Relaxed structures: OsS2

One point defect at a time was put into OsS2: Os-on-S antisite; S-on-Os antisite. The perfect cell has 24 atoms. Its lattice was held, and the atoms relaxed.

OsS2 (Pa-3), relaxed in PBE (GPAW):
{"group": "Pa-3", "cell": {"a": 5.656}, "sites": [["Os", "4a", 0, 0, 0], ["S", "8c", 0.1163, 0.6163, 0.8837]]}

A neutral Os-on-S antisite in OsS2 (Pa-3), 24-atom cell, spin-polarized, relaxed in PBE (GPAW):
{"group": "R3", "cell": {"a": 7.999, "c": 19.594}, "sites": [["Os", "3a", 0, 0, 0.2019], ["Os", "3a", 0, 0, 0.4986], ["Os", "3a", 0, 0, 0.9993], ["Os", "9b", 0.1666, 0.3339, 0.8326], ["Os", "9b", 0.1688, 0.8309, 0.3333], ["S", "3a", 0, 0, 0.3137], ["S", "3a", 0, 0, 0.6899], ["S", "3a", 0, 0, 0.8073], ["S", "9b", 0.0093, 0.7559, 0.5628], ["S", "9b", 0.0094, 0.7555, 0.0628], ["S", "9b", 0.0876, 0.4125, 0.1022], ["S", "9b", 0.0907, 0.4121, 0.6026]]}

A neutral S-on-Os antisite in OsS2 (Pa-3), 24-atom cell, relaxed in PBE (GPAW):
{"group": "R-3", "cell": {"a": 7.999, "c": 19.594}, "sites": [["Os", "3b", 0, 0, 0.5], ["Os", "9d", 0, 0.5, 0.5], ["Os", "9e", 0, 0.5, 0], ["S", "3a", 0, 0, 0], ["S", "6c", 0, 0, 0.1892], ["S", "6c", 0, 0, 0.3098], ["S", "18f", 0.0065, 0.7373, 0.0668], ["S", "18f", 0.0086, 0.7541, 0.5636]]}
